Relaxed structures: GeSi2

In GeSi2, every Si atom was replaced by Sn or Pb. Each began in the structure of GeSi2, and the atoms and the lattice relaxed within its symmetry.

GeSi2 (P-3m1), relaxed in PBE (VASP):
{"group": "P-3m1", "cell": {"a": 3.926, "c": 9.613}, "sites": [["Ge", "2d", "1/3", "2/3", 0.208], ["Si", "2c", 0, 0, 0.1226], ["Si", "2d", "1/3", "2/3", 0.4606]]}

GeSn2 (P-3m1), relaxed in PBE (VASP):
{"group": "P-3m1", "cell": {"a": 4.498, "c": 11.062}, "sites": [["Ge", "2d", "1/3", "2/3", 0.208], ["Sn", "2c", 0, 0, 0.1307], ["Sn", "2d", "1/3", "2/3", 0.4508]]}
